TaGaSeCl4 (C2)

This crystal was modelled from TaGaOCl4 (C2) by replacing O by Se.

Method
We optimised the atoms and lattice with plane-wave r2SCAN+rVV10 in our DFT code, keeping the symmetry. We then ran the hybrid HSE06 (our DFT code) on the result. For comparison we relaxed it with rVV10 (our DFT code).

Computing times, on virtual CPUs of a shared AMD EPYC server
Method | k-points | One run
r2SCAN+rVV10 (our DFT code) | 8×8×4 | 2.2 min on 1 CPU
r2SCAN+rVV10 (VASP) | 8×8×4 | not given
rVV10 (our DFT code) | 8×8×4 | 73 s on 1 CPU
r2SCAN (VASP) | 8×8×4 | not given
HSE06 (our DFT code) | 4×4×2 | 83 s on 1 CPU
DD-PBE0 (our DFT code) | 4×4×2 | 74 s on 1 CPU
One run is the wall time to compute the 7-atom cell from scratch, at fixed geometry with those k-points, plus any analysis of its bands, orbitals and charges, which differs between methods. One run of DD-PBE0 (our DFT code) leaves out the run for its permittivity.

The cell's proportions changed by 83% as it relaxed.

Structure
data_TaGaSeCl4
_symmetry_space_group_name_H-M 'C2'
_symmetry_Int_Tables_number 5
_cell_length_a 10.98
_cell_length_b 5.671
_cell_length_c 6.537
_cell_angle_alpha 90
_cell_angle_beta 115.79
_cell_angle_gamma 90
loop_
_atom_site_label
_atom_site_fract_x
_atom_site_fract_y
_atom_site_fract_z
Se1 0 0.1261 0.5
Cl1 0.1252 0.6145 0.292
Cl2 0.306 0.1356 0.1717
Ga1 0 0.0119 0
Ta1 0 0.5311 0.5

Stability
At 0 K, r2SCAN+rVV10 finds it unstable, with imaginary vibration at the zone centre (down to 26i cm⁻¹), though rVV10 finds no imaginary vibration at the zone centre.

Properties
Band gap (eV): r2SCAN+rVV10 gives 1.93, HSE06 gives 2.51, rVV10 gives 1.76
Formation energy (eV/atom): r2SCAN+rVV10 gives −1.212, rVV10 gives −1.197
Volume per atom (Å³): r2SCAN+rVV10 gives 26.18, rVV10 gives 26.79
Bulk modulus (GPa): rVV10 gives 19
Harmonic-mean hole mass (m_e): r2SCAN+rVV10 gives 0.52, rVV10 gives 0.56
Shear modulus (GPa): rVV10 gives 8

In r2SCAN+rVV10 the gap is indirect; the valence edge is mainly Se p and Ga s; the conduction edge is mainly Ta d. VdW-DF2 in the program VASP disagrees on the harmonic-mean hole mass, giving 0.86 m_e.